Cubic Cu2AlSi from first principles

Cu2AlSi was modelled from Ru2AlSi (Fm-3m) by replacing Ru by Cu.

Structure relaxed by r2SCAN in the program VASP. Also run on that structure: the hybrid HSE06 (VASP). Relaxed separately: PBEsol (Quantum ESPRESSO) and LAK (VASP).

Computing times, on virtual CPUs of a shared Intel Xeon server
Method | k-points | One run
r2SCAN (VASP) | 11×11×11 | not given
PBEsol (Quantum ESPRESSO) | 11×11×11 | 1.9 min on 1 CPU
r2SCAN+SOC (VASP) | 11×11×11 | not given
LAK (VASP) | 11×11×11 | not given
HSE06 (VASP) | 10×10×10 | not given
RPA@PBEsol (VASP) | n/a | not given
One run is the wall time to compute the 4-atom cell from scratch, at fixed geometry with those k-points, plus any analysis of its bands, orbitals and charges, which differs between methods. HSE06 (VASP) takes its exact exchange from every second k-point along each axis. The RPA's time for a cell covers about twenty starts of its program, on the primitive cell and several k-meshes, which count as one run.

A machine-learned potential finds that this structure, once disturbed, distorts and gains at least 144 meV per atom. The Fermi velocity is from interpolated bands, which at times puts it 10 to 20% too low. HSE06 tends to make a metal's bands too wide and its moments too large, so a GGA is often nearer to measurement. The density of states is a broadened average over interpolated bands, and can be 20% or more from the value at the Fermi level itself.

The crystal is cubic (Fm-3m). Its primitive cell in extended XYZ format, in Å:
4
Lattice="0 2.9603 2.9603 2.9603 0 2.9603 2.9603 2.9603 0" pbc="T T T"
Al 0 0 0
Si 2.96 2.96 2.96
Cu 1.48 1.48 1.48
Cu 4.44 4.44 4.44

Property | r2SCAN | HSE06 | PBEsol | LAK
Formation energy (eV/atom) | 0.163 | n/a | 0.083 | 0.220
Volume per atom (Å³) | 12.97 | n/a | 12.95 | 13.34
Density of states at E_F (states/eV per atom) | 0.44 | 0.37 | 0.48 | 0.45
Highest phonon at Γ (cm⁻¹) | 245 | n/a | 244 | n/a
Mean Fermi velocity (10⁵ m/s) | 9.6 | 11.2 | 9.1 | 9.3

It has no band gap in r2SCAN. It has none in HSE06 either. With 15×15×15 k-points in place of 11×11×11, r2SCAN gives a density of states at E_F of 0.40 states/eV per atom.

At 0 K, r2SCAN finds no imaginary vibration at the zone centre, though PBEsol finds it unstable against strain. In r2SCAN it is unstable against its elements. The RPA's numerical error is about 5 meV per atom in a crystal with a clear gap and 15 in one without, or at times three times that, so it doesn't resolve smaller differences. In RPA@PBEsol (VASP), at the r2SCAN geometry and so with some strain energy, this crystal's formation energy from the elements is 0.154 eV/atom.